Relaxed structures: Mg3CdZn2O6

In Mg3CdZn2O6, one Zn atom in 6 (site 2 of 2) was replaced by Fe, Cu or In. All runs used one cell of 36 atoms, in which the atoms and the lattice relaxed.

Mg3CdZn2O6 (P3m1), relaxed in r2SCAN (VASP):
{"group": "P3m1", "cell": {"a": 3.299, "c": 15.953}, "sites": [["Cd", "1a", 0, 0, 0.4962], ["Mg", "1b", "1/3", "2/3", 0.0011], ["Mg", "1b", "1/3", "2/3", 0.3212], ["Mg", "1b", "1/3", "2/3", 0.681], ["O", "1a", 0, 0, 0.0358], ["O", "1a", 0, 0, 0.3565], ["O", "1a", 0, 0, 0.7155], ["O", "1b", "1/3", "2/3", 0.1978], ["O", "1b", "1/3", "2/3", 0.5583], ["O", "1b", "1/3", "2/3", 0.8776], ["Zn", "1a", 0, 0, 0.1593], ["Zn", "1a", 0, 0, 0.8389]]}

Fe substituting for Zn (site 2 of 2) in Mg3CdZn2O6 (P3m1), 1 in 6, spin-polarized, relaxed in r2SCAN (VASP):
{"group": "P31m", "cell": {"a": 5.716, "c": 15.989}, "sites": [["Cd", "1a", 0, 0, 0.4952], ["Cd", "2b", "1/3", "2/3", 0.4957], ["Fe", "1a", 0, 0, 0.1612], ["Mg", "3c", 0, 0.3333, 0.6802], ["Mg", "3c", 0, 0.3341, 0.3221], ["Mg", "3c", 0, 0.3345, 0.001], ["O", "1a", 0, 0, 0.0383], ["O", "1a", 0, 0, 0.3536], ["O", "1a", 0, 0, 0.7159], ["O", "2b", "1/3", "2/3", 0.0369], ["O", "2b", "1/3", "2/3", 0.3544], ["O", "2b", "1/3", "2/3", 0.716], ["O", "3c", 0, 0.3317, 0.1974], ["O", "3c", 0, 0.3329, 0.5582], ["O", "3c", 0, 0.333, 0.8786], ["Zn", "1a", 0, 0, 0.8384], ["Zn", "2b", "1/3", "2/3", 0.16], ["Zn", "2b", "1/3", "2/3", 0.8385]]}

Fe substituting for Zn (site 2 of 2) in Mg3CdZn2O6 (P3m1), 1 in 6, spin-polarized, relaxed in PBE (VASP):
{"group": "P31m", "cell": {"a": 5.786, "c": 16.171}, "sites": [["Cd", "1a", 0, 0, 0.4959], ["Cd", "2b", "1/3", "2/3", 0.4958], ["Fe", "1a", 0, 0, 0.1608], ["Mg", "3c", 0, 0.3334, 0.68], ["Mg", "3c", 0, 0.3335, 0.3225], ["Mg", "3c", 0, 0.3345, 0.0011], ["O", "1a", 0, 0, 0.0385], ["O", "1a", 0, 0, 0.3546], ["O", "1a", 0, 0, 0.7154], ["O", "2b", "1/3", "2/3", 0.0366], ["O", "2b", "1/3", "2/3", 0.3546], ["O", "2b", "1/3", "2/3", 0.7156], ["O", "3c", 0, 0.3294, 0.1976], ["O", "3c", 0, 0.3329, 0.8787], ["O", "3c", 0, 0.3334, 0.5578], ["Zn", "1a", 0, 0, 0.8381], ["Zn", "2b", "1/3", "2/3", 0.1598], ["Zn", "2b", "1/3", "2/3", 0.8384]]}

In substituting for Zn (site 2 of 2) in Mg3CdZn2O6 (P3m1), 1 in 6, relaxed in r2SCAN (VASP):
{"group": "P31m", "cell": {"a": 5.754, "c": 16.106}, "sites": [["Cd", "1a", 0, 0, 0.4937], ["Cd", "2b", "1/3", "2/3", 0.4997], ["In", "1a", 0, 0, 0.1668], ["Mg", "3c", 0, 0.3321, 0.68], ["Mg", "3c", 0, 0.3367, 0.9972], ["Mg", "3c", 0, 0.3411, 0.3263], ["O", "1a", 0, 0, 0.0346], ["O", "1a", 0, 0, 0.3481], ["O", "1a", 0, 0, 0.716], ["O", "2b", "1/3", "2/3", 0.0345], ["O", "2b", "1/3", "2/3", 0.3588], ["O", "2b", "1/3", "2/3", 0.7151], ["O", "3c", 0, 0.3282, 0.5589], ["O", "3c", 0, 0.3336, 0.8762], ["O", "3c", 0, 0.3531, 0.2008], ["Zn", "1a", 0, 0, 0.8369], ["Zn", "2b", "1/3", "2/3", 0.1572], ["Zn", "2b", "1/3", "2/3", 0.8364]]}

In substituting for Zn (site 2 of 2) in Mg3CdZn2O6 (P3m1), 1 in 6, relaxed in PBE (VASP):
{"group": "P31m", "cell": {"a": 5.825, "c": 16.292}, "sites": [["Cd", "1a", 0, 0, 0.4948], ["Cd", "2b", "1/3", "2/3", 0.4995], ["In", "1a", 0, 0, 0.1656], ["Mg", "3c", 0, 0.3322, 0.6796], ["Mg", "3c", 0, 0.3373, 0.9972], ["Mg", "3c", 0, 0.34, 0.327], ["O", "1a", 0, 0, 0.0338], ["O", "1a", 0, 0, 0.3505], ["O", "1a", 0, 0, 0.7153], ["O", "2b", "1/3", "2/3", 0.0345], ["O", "2b", "1/3", "2/3", 0.3591], ["O", "2b", "1/3", "2/3", 0.7143], ["O", "3c", 0, 0.3292, 0.5584], ["O", "3c", 0, 0.3337, 0.8762], ["O", "3c", 0, 0.3512, 0.2014], ["Zn", "1a", 0, 0, 0.8367], ["Zn", "2b", "1/3", "2/3", 0.1576], ["Zn", "2b", "1/3", "2/3", 0.8359]]}
